Trigonal Pd2AuNiSn4 from first principles

This crystal was derived from Pd2AuCuSn4 (P-3m1; itself made from PdAuSn2 by substitution) by replacing Cu by Ni.

Our DFT code relaxed the cell in r2SCAN, with our DFT code's soft PAW datasets, plane waves to 500 eV, Gaussian smearing of 0.1 eV. A copy was also relaxed with PBEsol (our DFT code) and the machine-learned potential MACE-MPA-0.

Computing times, on virtual CPUs of a shared AMD EPYC server
Method | k-points | One run
r2SCAN (our DFT code) | 10×10×3 | 43 s on 1 CPU
PBEsol (our DFT code) | 10×10×3 | 26 s on 1 CPU
LAK (VASP) | 10×10×3 | not given
mBEEF (VASP) | 10×10×3 | not given
MACE-MPA-0 | n/a | under 1 s on 1 CPU
PBEsol+DMFT (w2dynamics) | 10×10×4 | not given
One run is the wall time to compute the 8-atom cell from scratch, at fixed geometry with those k-points, plus any analysis of its bands, orbitals and charges, which differs between methods. DMFT's k-points and times are for primitive cells, which can have fewer atoms, and one run covers its bands and all the iterations of its loop.

The properties listed below are for a state with no moment on Ni. The density of states is a broadened average over interpolated bands, and can be 20% or more from the value at the Fermi level itself.

The crystal is trigonal (P-3m1). Its primitive cell in JSON:
{"lattice_angstrom": [[2.0392, -3.532, 0.0], [2.0392, 3.532, 0.0], [0.0, 0.0, 11.0664]], "species": ["Ni", "Pd", "Pd", "Sn", "Sn", "Sn", "Sn", "Au"], "fractional": [[0.0, 0.0, 0.0], [0.0, 0.0, 0.7627], [0.0, 0.0, 0.2373], [0.6667, 0.3333, 0.893], [0.3333, 0.6667, 0.107], [0.6667, 0.3333, 0.3602], [0.3333, 0.6667, 0.6398], [0.0, 0.0, 0.5]]}

Formation energy (eV/atom): r2SCAN gives −0.333, PBEsol gives −0.402, MACE-MPA-0 gives −0.364
Volume per atom (Å³): r2SCAN gives 19.93, PBEsol gives 19.57, MACE-MPA-0 gives 20.64
Bulk modulus (GPa): r2SCAN gives 111, PBEsol gives 116, MACE-MPA-0 gives 87
Density of states at E_F (states/eV per atom): r2SCAN gives 0.41, PBEsol gives 0.45

It has no band gap in r2SCAN. Dynamical mean-field theory (PBEsol+DMFT in w2dynamics; U = 8.5 eV and J = 0.93 eV on Ni d; U = 5.1 eV and J = 0.7 eV on Pd d) describes the paramagnet at 600 K. Such results depend on U and J. The paramagnet is a Fermi liquid. It has a mass enhancement of 1.1 and no large unscreened d moment.

At 0 K, PBEsol finds no imaginary vibration at the zone centre.